Computed properties of InAlTe3 (R3c)

InAlTe3 was built from InAlS3 (R3c; itself made from In2O3 by substitution) by replacing S by Te.

We optimised the atoms and lattice with plane-wave r2SCAN in VASP, keeping the symmetry. For comparison we relaxed it with PBEsol (VASP) and the machine-learned potential PET-OMAD-S.

Computing times, on virtual CPUs of a shared AMD EPYC server
Method | k-points | One run
r2SCAN (VASP) | 5×5×5 | not given
PBEsol (VASP) | 5×5×5 | not given
SCAN (GPAW) | 5×5×5 | 12 min on 2 CPUs
HLE17 (VASP) | 5×5×5 | not given
HSE06 (VASP) | 3×3×3 | not given
PET-OMAD-S | n/a | under 1 s on 1 CPU
One run is the wall time to compute the 10-atom cell from scratch, at fixed geometry with those k-points, plus any analysis of its bands, orbitals and charges, which differs between methods.

The thermal expansion is from quasi-harmonic theory to first order, for the perfect crystal. Against 74 measured crystals, r2SCAN's mean coefficient was typically 10% off, and one time in ten 30% or more. PBEsol's was no worse, at 9% and 21%. The phonons were computed in supercells, with k-meshes of their own. The learned potential's expansion is only a rough guide: typically 10% off PBEsol's, and at times a third or more. The heat capacity is that of harmonic phonons and any free electrons at the static lattice, with the work of expansion. Against 65 measured crystals, the heat capacity in r2SCAN or PBEsol was typically 1.5% off, and one time in ten 5% or more.

data_InAlTe3
_symmetry_space_group_name_H-M 'R3c'
_symmetry_Int_Tables_number 161
_cell_length_a 7.257
_cell_length_b 7.257
_cell_length_c 19.541
_cell_angle_alpha 90
_cell_angle_beta 90
_cell_angle_gamma 120
loop_
_atom_site_label
_atom_site_fract_x
_atom_site_fract_y
_atom_site_fract_z
Al1 0 0 0.1514
Te1 0.3528 0.0445 0.081
In1 0 0 0.3556

At 0 K, r2SCAN finds no imaginary vibration at the zone centre.

Property | r2SCAN | PBEsol | PET-OMAD-S
Formation energy (eV/atom) | −0.371 | −0.264 | −0.257
Volume per atom (Å³) | 29.71 | 29.00 | 28.95
Mean linear thermal expansion coefficient at 300 K (10⁻⁶/K) | 13.0 | 11.8 | 13.4
Heat capacity at constant pressure at 300 K (J/(K·mol of atoms)) | 24.5 | 24.4 | 24.5

It has no band gap in r2SCAN.